Crystal record: YTiN (P4/nmm)

This crystal was derived from ScTiO (P4/nmm) by replacing Sc by Y, then replacing O by N.

How was it computed?
Structure relaxed by r2SCAN in our DFT code. Also run on that structure: RPA@r2SCAN (VASP). Relaxed separately: the hybrid HSE06 (our DFT code) and PBEsol (our DFT code).

Computing times, on virtual CPUs of a shared AMD EPYC server
Method | k-points | One run
r2SCAN (our DFT code) | 12×12×5 | 36 s on 1 CPU
PBEsol (our DFT code) | 12×12×5 | 22 s on 1 CPU
r2SCAN+SOC (VASP) | 12×12×5 | not given
rSCAN (VASP) | 12×12×5 | not given
TM (VASP) | 12×12×5 | not given
HSE06 (our DFT code) | 10×10×4 | 50 s on 4 CPUs
RPA@r2SCAN (VASP) | n/a | not given
PBEsol+DMFT (w2dynamics) | 10×10×4 | not given
One run is the wall time to compute the 6-atom cell from scratch, at fixed geometry with those k-points, plus any analysis of its bands, orbitals and charges, which differs between methods. The RPA's time for a cell covers about twenty starts of its program, on the primitive cell and several k-meshes, which count as one run. DMFT's k-points and times are for primitive cells, which can have fewer atoms, and one run covers its bands and all the iterations of its loop.

The RPA's numerical error is about 5 meV per atom in a crystal with a clear gap and 15 in one without, or at times three times that, so it doesn't resolve smaller differences. HSE06 tends to make a metal's bands too wide and its moments too large, so a GGA is often nearer to measurement. The density of states is a broadened average over interpolated bands, and can be 20% or more from the value at the Fermi level itself.

Where are the atoms?
Tetragonal, P4/nmm (No. 129, origin choice 1), with a = 3.456 Å, c = 8.083 Å
N 2c (0, 1/2, 0.156)
Y 2c (1/2, 0, 0.147)
Ti 2c (0, 1/2, 0.404)

What is known of its stability?
At 0 K, r2SCAN finds no imaginary vibration at the zone centre.

What does the calculation predict?
Property | Method and value
Formation energy (eV/atom) | r2SCAN gives −1.279, HSE06 gives −1.199, PBEsol gives −1.208, RPA@r2SCAN gives −1.229
Volume per atom (Å³) | r2SCAN gives 16.09, HSE06 gives 15.93, PBEsol gives 15.68
Bulk modulus (GPa) | HSE06 gives 145, PBEsol gives 140
Density of states at E_F (states/eV per atom) | r2SCAN gives 0.68, HSE06 gives 0.42, PBEsol gives 0.85
Shear modulus (GPa) | HSE06 gives 102, PBEsol gives 87
Debye temperature from elasticity (K) | HSE06 gives 576, PBEsol gives 534
Highest phonon at Γ (cm⁻¹) | r2SCAN gives 525, HSE06 gives 537, PBEsol gives 526

It has no band gap in r2SCAN, and the states at the Fermi level are mainly Ti d and Y d. It has none in HSE06 either. Dynamical mean-field theory (PBEsol+DMFT in w2dynamics; U = 4.6 eV and J = 0.57 eV on Ti d; a static U of 6 eV on N p) describes the paramagnet at 600 K. Such results depend on U and J, and some true Mott insulators stay metals. The paramagnet is a Fermi liquid. It has a mass enhancement of 1.2 and no large unscreened d moment.